Computed properties of Pd6Au2Zn3Cd (I4mm)

Pd6Au2Zn3Cd was derived from Pd3AuZn2 (P4/mmm) by replacing 25% of the Zn by Cd in an ordered pattern.

How was it computed?
The geometry is from r2SCAN (our DFT code, 500 eV cutoff) under symmetry constraints. Values from the hybrid HSE06 (our DFT code) and PBEsol (our DFT code) follow a separate relaxation.

Computing times, on virtual CPUs of a shared AMD EPYC server
Method | k-points | One run
r2SCAN (our DFT code) | 8×8×8 | 2.5 min on 1 CPU
r2SCAN (VASP) | 8×8×8 | not given
PBEsol (our DFT code) | 8×8×8 | 1.7 min on 1 CPU
MS-PBEl (VASP) | 8×8×8 | not given
HSE06 (our DFT code) | 8×8×8 | 82 s on 16 CPUs
One run is the wall time to compute the 12-atom cell from scratch, at fixed geometry with those k-points, plus any analysis of its bands, orbitals and charges, which differs between methods.

HSE06 tends to make a metal's bands too wide and its moments too large, so a GGA is often nearer to measurement. The density of states is a broadened average over interpolated bands, and can be 20% or more from the value at the Fermi level itself. The k-mesh alone can make changes of about 3% in the density of states, so its trend here is hardly resolved.

Where are the atoms?
data_Pd6Au2Zn3Cd
_symmetry_space_group_name_H-M 'I4mm'
_symmetry_Int_Tables_number 107
_cell_length_a 4.18
_cell_length_b 4.18
_cell_length_c 20.865
_cell_angle_alpha 90
_cell_angle_beta 90
_cell_angle_gamma 90
loop_
_atom_site_label
_atom_site_fract_x
_atom_site_fract_y
_atom_site_fract_z
Cd1 0 0 0.0791
Zn1 0 0 0.5812
Zn2 0 0 0.4176
Zn3 0 0 0.9174
Pd1 0 0.5 0.4935
Pd2 0 0.5 0.1614
Pd3 0 0.5 0.3448
Au1 0 0 0.2526
Au2 0 0 0.7526

What does the calculation predict?
Property | Method and value
Formation energy (eV/atom) | r2SCAN gives −0.430, HSE06 gives −0.535, PBEsol gives −0.403
Volume per atom (Å³) | r2SCAN gives 15.19, HSE06 gives 15.36, PBEsol gives 14.86
Bulk modulus (GPa) | PBEsol gives 167
Density of states within 0.4 eV of E_F (states/eV per atom) | r2SCAN gives 0.24, HSE06 gives 0.19, PBEsol gives 0.26
Shear modulus (GPa) | PBEsol gives 50
Debye temperature from elasticity (K) | PBEsol gives 273

It has no band gap in r2SCAN. It has none in HSE06 either.

What is known of its stability?
At 0 K, r2SCAN finds no imaginary vibration at the zone centre. Its r2SCAN energy of mixing from Pd3AuZn2 and Pd3AuCd2 in the P4/mmm structure is +17 meV/atom.